Relaxed structures: HfVO4

In HfVO4, a fraction x of the Hf atoms was replaced by Ti. Every composition used one cell of 12 atoms with 2 of these sites, and the atoms and the lattice relaxed.

HfVO4 (Pc), spin-polarized, relaxed in WC (SIESTA):
{"group": "Pc", "cell": {"a": 4.893, "b": 4.857, "c": 5.296, "beta": 96.3}, "sites": [["Hf", "2a", 0.705, 0.2836, 0.2865], ["O", "2a", 0.0876, 0.0415, 0.3639], ["O", "2a", 0.44, 0.4484, 0.9588], ["O", "2a", 0.5737, 0.0686, 0.6046], ["O", "2a", 0.9526, 0.4615, 0.6075], ["V", "2a", 0.241, 0.2267, 0.6787]]}

HfTiV2O8 (P1), spin-polarized, relaxed in r2SCAN (VASP):
12
Lattice="4.9413 0.0314 0.2738 0.0315 4.61 0.0095 -0.3124 0.0047 5.511" pbc="T T T"
O 2.805 4.44 0.784
O 4.624 2.535 0.864
V 1.218 3.454 1.001
Hf 3.601 1.197 2.001
O 0.388 0.106 2.146
O 1.863 2.262 2.265
O 2.696 0.133 3.595
O 4.37 2.262 3.687
V 0.98 1.091 3.78
Ti 3.383 3.428 4.763
O 0.186 4.599 4.867
O 1.848 2.368 5.013

HfTiV2O8 (P1), spin-polarized, relaxed in PBEsol (VASP):
12
Lattice="4.9219 0.0428 0.2699 0.0425 4.5746 0.0051 -0.3139 -0.0012 5.484" pbc="T T T"
O 2.809 4.418 0.773
O 4.579 2.512 0.866
V 1.206 3.444 0.953
Hf 3.593 1.184 1.997
O 0.411 0.066 2.153
O 1.848 2.26 2.22
O 2.668 0.14 3.585
V 1.004 1.123 3.737
O 4.363 2.227 3.684
Ti 3.417 3.439 4.764
O 0.19 4.527 4.866
O 1.814 2.356 4.955

TiVO4 (Pnc2), spin-polarized, relaxed in WC (SIESTA):
{"group": "Pnc2", "cell": {"a": 4.867, "b": 4.471, "c": 5.448}, "sites": [["O", "4c", 0.1602, 0.2345, 0.3813], ["O", "4c", 0.3292, 0.7264, 0.1222], ["Ti", "2b", 0.5, 0, 0.3323], ["V", "2a", 0, 0, 0.6606]]}
